Relaxed structures: AlP

Hydrostatic pressure was applied to AlP. The atoms and the lattice relaxed at each pressure.

AlP (P63mc), at 0.5 GPa, relaxed in PBEsol (VASP):
{"group": "P6_3mc", "cell": {"a": 3.854, "c": 6.328}, "sites": [["Al", "2b", "1/3", "2/3", 0.0001], ["P", "2b", "1/3", "2/3", 0.3749]]}

AlP (P63mc), at 1 GPa, relaxed in PBEsol (VASP):
{"group": "P6_3mc", "cell": {"a": 3.847, "c": 6.316}, "sites": [["Al", "2b", "1/3", "2/3", 0.0001], ["P", "2b", "1/3", "2/3", 0.3749]]}

AlP (P63mc), at 1.5 GPa, relaxed in PBEsol (VASP):
{"group": "P6_3mc", "cell": {"a": 3.84, "c": 6.305}, "sites": [["Al", "2b", "1/3", "2/3", 0.0001], ["P", "2b", "1/3", "2/3", 0.3749]]}
